Relaxed structures: Sr2TiZrO6

In Sr2TiZrO6, every Ti atom was replaced by Nb, Sn or Pb. Each began in the structure of Sr2TiZrO6, and the atoms and the lattice relaxed within its symmetry.

Sr2PbZrO6 (P4/mmm), held on the lattice of Sr2TiZrO6, relaxed in PBEsol (VASP):
{"group": "P4/mmm", "cell": {"a": 4.036, "c": 8.002}, "sites": [["O", "2e", 0, 0.5, 0.5], ["O", "2f", 0, 0.5, 0], ["O", "2g", 0, 0, 0.2538], ["Pb", "1a", 0, 0, 0], ["Sr", "2h", 0.5, 0.5, 0.2516], ["Zr", "1b", 0, 0, 0.5]]}
